Relaxed structures: WMoS4

In WMoS4, one S atom in 16 (site 4 of 4) was replaced by P or Sb. All runs used one cell of 24 atoms, in which the atoms and the lattice relaxed.

WMoS4 (R3m), relaxed in r2SCAN+D3(BJ) (VASP):
{"group": "R3m", "cell": {"a": 3.171, "c": 36.959}, "sites": [["Mo", "3a", 0, 0, 0.5002], ["S", "3a", 0, 0, 0.2912], ["S", "3a", 0, 0, 0.3756], ["S", "3a", 0, 0, 0.7915], ["S", "3a", 0, 0, 0.8755], ["W", "3a", 0, 0, 0.0001]]}

P substituting for S (site 4 of 4) in WMoS4 (R3m), 1 in 16, relaxed in r2SCAN+D3(BJ) (VASP):
{"group": "R3m", "cell": {"a": 6.37, "c": 36.154}, "sites": [["Mo", "3a", 0, 0, 0.5011], ["Mo", "9b", 0.0003, 0.5001, 0.5008], ["P", "3a", 0, 0, 0.8769], ["S", "3a", 0, 0, 0.2899], ["S", "3a", 0, 0, 0.3756], ["S", "3a", 0, 0, 0.7915], ["S", "9b", 0.0002, 0.5001, 0.3757], ["S", "9b", 0.0004, 0.5002, 0.8766], ["S", "9b", 0.1673, 0.3346, 0.6231], ["S", "9b", 0.1682, 0.3365, 0.1248], ["W", "3a", 0, 0, 0.9995], ["W", "9b", 0.1668, 0.3336, 0.3327]]}

P substituting for S (site 4 of 4) in WMoS4 (R3m), 1 in 16, relaxed in PBE+D3(BJ) (VASP):
{"group": "R3m", "cell": {"a": 6.334, "c": 35.231}, "sites": [["Mo", "3a", 0, 0, 0.4989], ["Mo", "9b", 0.0002, 0.5001, 0.4991], ["P", "3a", 0, 0, 0.1213], ["S", "3a", 0, 0, 0.2097], ["S", "3a", 0, 0, 0.6229], ["S", "3a", 0, 0, 0.7117], ["S", "9b", 0.002, 0.501, 0.7118], ["S", "9b", 0.0028, 0.5014, 0.2099], ["S", "9b", 0.1668, 0.3337, 0.4553], ["S", "9b", 0.1669, 0.3338, 0.9561], ["W", "3a", 0, 0, 0.0005], ["W", "9b", 0.0003, 0.5002, 0.0007]]}

Sb substituting for S (site 4 of 4) in WMoS4 (R3m), 1 in 16, spin-polarized, relaxed in r2SCAN+D3(BJ) (VASP):
{"group": "R3m", "cell": {"a": 6.367, "c": 37.707}, "sites": [["Mo", "3a", 0, 0, 0.5028], ["Mo", "9b", 0.0014, 0.5007, 0.5032], ["S", "3a", 0, 0, 0.2098], ["S", "3a", 0, 0, 0.6233], ["S", "3a", 0, 0, 0.706], ["S", "9b", 0.0003, 0.5002, 0.6233], ["S", "9b", 0.001, 0.5005, 0.1287], ["S", "9b", 0.0016, 0.5008, 0.2108], ["S", "9b", 0.1674, 0.3347, 0.0391], ["Sb", "3a", 0, 0, 0.1154], ["W", "3a", 0, 0, 0.998], ["W", "9b", 0.1668, 0.3337, 0.3311]]}

Sb substituting for S (site 4 of 4) in WMoS4 (R3m), 1 in 16, spin-polarized, relaxed in PBE+D3(BJ) (VASP):
{"group": "R3m", "cell": {"a": 6.332, "c": 36.684}, "sites": [["Mo", "3a", 0, 0, 0.5024], ["Mo", "9b", 0.002, 0.501, 0.5031], ["S", "3a", 0, 0, 0.211], ["S", "3a", 0, 0, 0.6221], ["S", "3a", 0, 0, 0.7079], ["S", "9b", 0.0002, 0.5001, 0.622], ["S", "9b", 0.0007, 0.5004, 0.1269], ["S", "9b", 0.0018, 0.5009, 0.2119], ["S", "9b", 0.1673, 0.3347, 0.0409], ["Sb", "3a", 0, 0, 0.1137], ["W", "3a", 0, 0, 0.9982], ["W", "9b", 0.1669, 0.3338, 0.3314]]}
